Computed properties of Hf3TiC2N2 (Cmmm)

This crystal was modelled from Hf3ZrC2N2 (Cmmm; itself made from HfN by substitution) by replacing Zr by Ti.

r2SCAN: meta-GGA DFT (our DFT code), gave the structure
PBEsol: plane-wave DFT (our DFT code), relaxed for itself

Computing times, on virtual CPUs of a shared AMD EPYC server
Method | k-points | One run
r2SCAN (our DFT code) | 8×8×12 | 92 s on 1 CPU
PBEsol (our DFT code) | 8×8×12 | 61 s on 1 CPU
mBEEF (VASP) | 8×8×12 | not given
LAK (VASP) | 8×8×12 | not given
HSE06 (our DFT code) | 7×7×10 | 41 s on 8 CPUs
HISS+SOC (our DFT code) | 7×7×10 | 2.5 min on 16 CPUs
PBEsol+DMFT (w2dynamics) | 12×8×8 | not given
One run is the wall time to compute the 8-atom cell from scratch, at fixed geometry with those k-points, plus any analysis of its bands, orbitals and charges, which differs between methods. DMFT's k-points and times are for primitive cells, which can have fewer atoms, and one run covers its bands and all the iterations of its loop.

The formation energy's elemental references include diamond-cubic C. The resistivity is only the part that phonons cause in a perfect, ordered crystal, by the Boltzmann equation with harmonic phonons and no thermal expansion. In tests, half of 74 compounds measured 1.1 to 2 times r2SCAN's value, or 1.2 to 2.1 times PBEsol's, in part from their defects. A quarter measured more, carbides often several times as much, and a few about a third less than was computed. Spin-orbit coupling is left out, and can matter with Hf: in tests with Ta, W, Re, Ir and Pt, leaving it out put the resistivity 4 to 36% low. The mean over directions is the inverse of the mean conductivity, and is near a polycrystal's value.

data_Hf3TiC2N2
_symmetry_space_group_name_H-M 'Cmmm'
_symmetry_Int_Tables_number 65
_cell_length_a 6.414
_cell_length_b 8.979
_cell_length_c 3.213
_cell_angle_alpha 90
_cell_angle_beta 90
_cell_angle_gamma 90
loop_
_atom_site_label
_atom_site_fract_x
_atom_site_fract_y
_atom_site_fract_z
C1 0 0.2541 0
N1 0.2518 0 0.5
Ti1 0 0.5 0
Hf1 0 0 0
Hf2 0.25 0.25 0.5

At 0 K, r2SCAN finds no imaginary vibration in a supercell of 128 atoms.

Formation energy (eV/atom): r2SCAN gives −1.536, PBEsol gives −1.452
Volume per atom (Å³): r2SCAN gives 11.56, PBEsol gives 11.34
Resistivity from phonons at 300 K (mean over directions), in μΩ cm: r2SCAN gives 18.7, PBEsol gives 16.1
Bulk modulus (GPa): PBEsol gives 263

It has no band gap in r2SCAN, and the states at the Fermi level are mainly Ti d and Hf d. It has none in HSE06 or HISS+SOC either. Dynamical mean-field theory (PBEsol+DMFT in w2dynamics; U = 4.6 eV and J = 0.57 eV on Ti d; a static U of 6 eV on N p) describes the paramagnet at 600 K. Such results depend on U and J, and some true Mott insulators stay metals. The paramagnet is a Fermi liquid. It has a mass enhancement of 1.1 and no large unscreened d moment.